Relaxed structures: Y2Pt3PdGe4

One point defect at a time was put into Y2Pt3PdGe4: Ge vacancy (site 3 of 3); Pt vacancy (4-fold site). The perfect cell has 30 atoms. Its lattice was held, and the atoms relaxed.

Y2Pt3PdGe4 (P-4m2), relaxed in r2SCAN:
{"group": "P-4m2", "cell": {"a": 4.28, "c": 10.049}, "sites": [["Ge", "1c", 0.5, 0.5, 0.5], ["Ge", "1d", 0, 0, 0.5], ["Ge", "2g", 0, 0.5, 0.132], ["Pd", "1a", 0, 0, 0], ["Pt", "1b", 0.5, 0.5, 0], ["Pt", "2g", 0, 0.5, 0.3735], ["Y", "2g", 0, 0.5, 0.7496]]}

Y2Pt3PdGe4 (P-4m2), relaxed in PBEsol:
{"group": "P-4m2", "cell": {"a": 4.226, "c": 10.136}, "sites": [["Ge", "1c", 0.5, 0.5, 0.5], ["Ge", "1d", 0, 0, 0.5], ["Ge", "2g", 0, 0.5, 0.1331], ["Pd", "1a", 0, 0, 0], ["Pt", "1b", 0.5, 0.5, 0], ["Pt", "2g", 0, 0.5, 0.3705], ["Y", "2g", 0, 0.5, 0.7516]]}

Y2Pt3PdGe4 (P-4m2), relaxed in r2SCAN+D3(BJ)-ATM:
{"group": "P-4m2", "cell": {"a": 4.264, "c": 10.034}, "sites": [["Ge", "1c", 0.5, 0.5, 0.5], ["Ge", "1d", 0, 0, 0.5], ["Ge", "2g", 0, 0.5, 0.1324], ["Pd", "1a", 0, 0, 0], ["Pt", "1b", 0.5, 0.5, 0], ["Pt", "2g", 0, 0.5, 0.3733], ["Y", "2g", 0, 0.5, 0.7497]]}

A neutral Ge vacancy (site 3 of 3) in Y2Pt3PdGe4 (P-4m2), 30-atom cell, relaxed in r2SCAN:
29
Lattice="-4.2803 -4.2803 0 -4.2803 8.5606 0 0 0 -10.0486" pbc="T T T"
Pt -2.14 2.14 -10.002
Ge -2.076 0.006 -8.763
Ge -6.42 4.28 -8.796
Ge -2.204 4.274 -8.763
Y -4.278 -2.138 -7.581
Y -4.283 2.138 -7.581
Y -4.28 6.42 -7.604
Pt -2.073 -0.054 -6.314
Pt -6.42 4.28 -6.329
Pt -2.207 4.334 -6.314
Ge -4.28 0 -5.086
Ge -2.14 2.14 -5.061
Ge -6.483 2.157 -4.935
Ge -4.298 4.336 -4.931
Ge -6.357 6.403 -4.935
Ge -4.262 8.505 -4.931
Pt -4.286 -2.118 -3.736
Pt -4.275 2.118 -3.736
Pt -4.28 6.42 -3.413
Y -6.401 0.007 -2.513
Y -2.16 -0.007 -2.513
Y -6.42 4.28 -2.481
Ge -4.333 -2.264 -1.284
Ge -4.227 2.264 -1.284
Pd -4.327 4.653 -0.193
Pd -4.233 8.188 -0.193
Pt -2.24 -2.125 -0.008
Pd -4.28 0 -0.014
Pt -6.321 2.125 -0.008

A neutral Ge vacancy (site 3 of 3) in Y2Pt3PdGe4 (P-4m2), 30-atom cell, relaxed in PBEsol:
29
Lattice="-4.2261 -4.2261 0 -4.2256 8.4517 0 0 0 -10.1355" pbc="T T T"
Pt -2.113 2.113 -10.096
Ge -6.339 4.226 -8.895
Ge -2.029 -0.004 -8.841
Ge -2.197 4.23 -8.841
Y -4.227 -2.087 -7.681
Y -4.225 2.086 -7.681
Y -4.226 6.339 -7.713
Pt -2.028 -0.067 -6.4
Pt -6.339 4.226 -6.439
Pt -2.198 4.292 -6.4
Ge -4.226 0 -5.157
Ge -2.113 2.113 -5.129
Ge -6.484 2.135 -4.926
Ge -4.251 4.358 -4.918
Ge -6.193 6.317 -4.926
Ge -4.201 8.32 -4.918
Pt -4.214 -2.105 -3.775
Pt -4.238 2.105 -3.775
Pt -4.226 6.339 -2.967
Y -6.289 -0.018 -2.535
Y -2.163 0.018 -2.535
Y -6.339 4.226 -2.478
Ge -4.282 -2.226 -1.324
Ge -4.17 2.226 -1.324
Pd -4.266 4.62 -0.314
Pd -4.185 8.058 -0.314
Pt -2.187 -2.102 -0.051
Pt -6.265 2.102 -0.051
Pd -4.226 0 -0.019

A neutral Ge vacancy (site 3 of 3) in Y2Pt3PdGe4 (P-4m2), 30-atom cell, relaxed in r2SCAN+D3(BJ)-ATM:
29
Lattice="-4.2637 -4.2637 0 -4.2637 8.5273 0 0 0 -10.0345" pbc="T T T"
Pt -2.261 -2.114 -10.033
Pt -6.267 2.114 -10.033
Pt -2.132 2.132 -9.99
Ge -2.05 0.009 -8.753
Ge -6.395 4.264 -8.813
Ge -2.214 4.254 -8.753
Y -4.267 -2.112 -7.566
Y -4.261 2.112 -7.566
Y -4.264 6.395 -7.637
Pt -6.395 4.264 -6.351
Pt -2.04 -0.074 -6.306
Pt -2.223 4.337 -6.306
Ge -4.264 0 -5.099
Ge -2.132 2.132 -5.075
Ge -6.527 2.157 -4.884
Ge -4.293 4.385 -4.879
Ge -6.264 6.37 -4.884
Ge -4.235 8.406 -4.879
Pt -4.255 -2.125 -3.759
Pt -4.272 2.125 -3.759
Pt -4.264 6.395 -3.097
Y -6.349 -0.012 -2.521
Y -2.178 0.012 -2.521
Y -6.395 4.264 -2.452
Ge -4.332 -2.265 -1.302
Ge -4.196 2.265 -1.302
Pd -4.307 4.72 -0.321
Pd -4.221 8.071 -0.321
Pd -4.264 0 -0.028

A neutral Pt vacancy (4-fold site) in Y2Pt3PdGe4 (P-4m2), 30-atom cell, relaxed in r2SCAN:
{"group": "C222", "cell": {"a": 6.053, "b": 18.16, "c": 10.049}, "sites": [["Ge", "2c", 0, 0.5, 0.5], ["Ge", "2d", 0, 0, 0.5], ["Ge", "4h", 0, 0.1657, 0.5], ["Ge", "4h", 0, 0.3349, 0.5], ["Ge", "4k", 0.25, 0.25, 0.8671], ["Ge", "8l", 0.2378, 0.0806, 0.1249], ["Pd", "2b", 0, 0.5, 0], ["Pd", "4g", 0, 0.1688, 0], ["Pt", "4g", 0, 0.3362, 0], ["Pt", "4k", 0.25, 0.25, 0.6245], ["Pt", "8l", 0.2493, 0.0822, 0.3693], ["Y", "4k", 0.25, 0.25, 0.2492], ["Y", "8l", 0.2455, 0.4158, 0.7542]]}

A neutral Pt vacancy (4-fold site) in Y2Pt3PdGe4 (P-4m2), 30-atom cell, relaxed in PBEsol:
{"group": "C222", "cell": {"a": 5.977, "b": 17.928, "c": 10.136}, "sites": [["Ge", "2c", 0, 0.5, 0.5], ["Ge", "2d", 0, 0, 0.5], ["Ge", "4h", 0, 0.1651, 0.5], ["Ge", "4h", 0, 0.3348, 0.5], ["Ge", "4k", 0.25, 0.25, 0.8664], ["Ge", "8l", 0.2261, 0.0777, 0.1228], ["Pd", "2b", 0, 0.5, 0], ["Pd", "4g", 0, 0.1713, 0], ["Pt", "4g", 0, 0.3385, 0], ["Pt", "4k", 0.25, 0.25, 0.6278], ["Pt", "8l", 0.249, 0.4174, 0.3645], ["Y", "4k", 0.25, 0.25, 0.247], ["Y", "8l", 0.2438, 0.416, 0.7557]]}

A neutral Pt vacancy (4-fold site) in Y2Pt3PdGe4 (P-4m2), 30-atom cell, relaxed in r2SCAN+D3(BJ)-ATM:
{"group": "C222", "cell": {"a": 6.03, "b": 18.089, "c": 10.034}, "sites": [["Ge", "2c", 0, 0.5, 0.5], ["Ge", "2d", 0, 0, 0.5], ["Ge", "4h", 0, 0.1655, 0.5], ["Ge", "4h", 0, 0.3349, 0.5], ["Ge", "4k", 0.25, 0.25, 0.8668], ["Ge", "8l", 0.2352, 0.08, 0.1245], ["Pd", "2b", 0, 0.5, 0], ["Pd", "4g", 0, 0.1694, 0], ["Pt", "4g", 0, 0.3368, 0], ["Pt", "4k", 0.25, 0.25, 0.6248], ["Pt", "8l", 0.2496, 0.0822, 0.3686], ["Y", "4k", 0.25, 0.25, 0.2493], ["Y", "8l", 0.2455, 0.416, 0.7544]]}
